Relaxed structures: ZrFeSb

Films of ZrFeSb with (11-20) faces were cut to different thicknesses. Each has the bulk's composition, and bare surfaces. Indices refer to the conventional cell of the ordered crystal (P63mc). The in-plane lattice was held at the bulk's, and all atoms relaxed.

The (11-20) surface of ZrFeSb (P63mc), 4.3 Å film, spin-polarized, relaxed in PBEsol:
12
Lattice="6.6454 0 0 0 7.4547 0 0 0 15.152" pbc="T T F"
Sb 1.86 1.408 6.086
Sb 5.182 6.047 6.086
Fe 5.197 1.265 6.55
Fe 1.875 6.189 6.55
Zr 0.202 3.727 7.053
Zr 3.525 3.728 7.053
Zr 0.202 0 8.099
Zr 3.525 0 8.099
Fe 1.875 2.462 8.602
Fe 5.197 4.993 8.602
Sb 5.182 2.319 9.066
Sb 1.86 5.136 9.066

The (11-20) surface of ZrFeSb (P63mc), 4.3 Å film, spin-polarized, relaxed in r2SCAN (doubtful):
12
Lattice="6.7252 0 0 0 7.6304 0 0 0 15.152" pbc="T T F"
Sb 1.888 1.488 6.09
Sb 5.251 6.143 6.09
Fe 5.251 1.355 6.396
Fe 1.889 6.276 6.396
Zr 0.207 3.815 7.051
Zr 3.57 3.815 7.051
Zr 0.207 0 8.101
Zr 3.57 0 8.101
Fe 1.889 2.461 8.756
Fe 5.251 5.17 8.756
Sb 5.251 2.328 9.062
Sb 1.888 5.303 9.062

The (11-20) surface of ZrFeSb (P63mc), 6.5 Å film, spin-polarized, relaxed in PBEsol:
18
Lattice="6.6454 0 0 0 7.4547 0 0 0 17.304" pbc="T T F"
Sb 1.656 1.283 6.353
Sb 4.979 6.171 6.353
Fe 5.662 1.226 6.52
Fe 2.339 6.229 6.52
Zr 6.629 3.704 6.7
Zr 3.307 3.75 6.7
Zr 0.027 0.067 8.652
Sb 4.89 2.413 8.652
Fe 2.259 2.539 8.652
Fe 5.581 4.915 8.652
Sb 1.567 5.041 8.652
Zr 3.35 7.388 8.652
Zr 6.629 3.704 10.604
Zr 3.307 3.75 10.604
Fe 5.662 1.226 10.784
Fe 2.339 6.229 10.784
Sb 1.656 1.283 10.951
Sb 4.979 6.171 10.951

The (11-20) surface of ZrFeSb (P63mc), 6.5 Å film, spin-polarized, relaxed in r2SCAN (doubtful):
18
Lattice="6.7252 0 0 0 7.6304 0 0 0 17.304" pbc="T T F"
Sb 1.682 1.335 6.273
Sb 5.044 6.296 6.273
Fe 5.707 1.269 6.381
Fe 2.344 6.361 6.381
Zr 0.031 3.812 6.694
Zr 3.393 3.818 6.694
Zr 0.013 0.023 8.652
Fe 2.164 2.504 8.652
Sb 5.024 2.466 8.652
Fe 5.527 5.126 8.652
Sb 1.661 5.165 8.652
Zr 3.376 7.608 8.652
Zr 0.031 3.812 10.61
Zr 3.393 3.818 10.61
Fe 5.707 1.269 10.923
Fe 2.344 6.361 10.923
Sb 1.682 1.335 11.031
Sb 5.044 6.296 11.031

The (11-20) surface of ZrFeSb (P63mc), 8.6 Å film, spin-polarized, relaxed in PBEsol (doubtful):
24
Lattice="6.6454 0 0 0 7.4547 0 0 0 19.4559" pbc="T T F"
Sb 1.629 1.281 6.319
Sb 4.952 6.174 6.319
Fe 5.586 1.277 6.548
Fe 2.264 6.177 6.548
Zr 0.033 3.739 6.685
Zr 3.355 3.715 6.685
Zr 0.008 0.014 8.557
Fe 2.316 2.496 8.594
Fe 5.638 4.958 8.594
Zr 3.331 7.441 8.557
Sb 4.947 2.482 8.745
Sb 1.625 4.973 8.745
Sb 1.625 1.245 10.711
Sb 4.947 6.209 10.711
Fe 5.638 1.231 10.862
Zr 0.008 3.741 10.899
Zr 3.331 3.714 10.899
Fe 2.316 6.224 10.862
Zr 0.033 0.012 12.771
Zr 3.355 7.443 12.771
Fe 2.264 2.45 12.908
Fe 5.586 5.005 12.908
Sb 4.952 2.447 13.137
Sb 1.629 5.008 13.137

The (11-20) surface of ZrFeSb (P63mc), 8.6 Å film, spin-polarized, relaxed in r2SCAN (doubtful):
24
Lattice="6.7252 0 0 0 7.6304 0 0 0 19.4559" pbc="T T F"
Sb 1.668 1.333 6.261
Sb 5.031 6.298 6.261
Fe 5.682 1.288 6.382
Fe 2.319 6.343 6.382
Zr 0.025 3.828 6.607
Zr 3.388 3.803 6.607
Zr 6.705 0.003 8.579
Fe 2.307 2.555 8.605
Fe 5.67 5.075 8.605
Zr 3.343 7.628 8.579
Sb 5.03 2.526 8.671
Sb 1.668 5.104 8.671
Sb 1.668 1.289 10.785
Sb 5.03 6.342 10.785
Fe 5.67 1.26 10.851
Zr 3.343 3.812 10.877
Zr 6.705 3.818 10.877
Fe 2.307 6.37 10.851
Zr 0.025 0.012 12.849
Zr 3.388 7.618 12.849
Fe 2.319 2.527 13.074
Fe 5.682 5.103 13.074
Sb 5.031 2.483 13.195
Sb 1.668 5.148 13.195
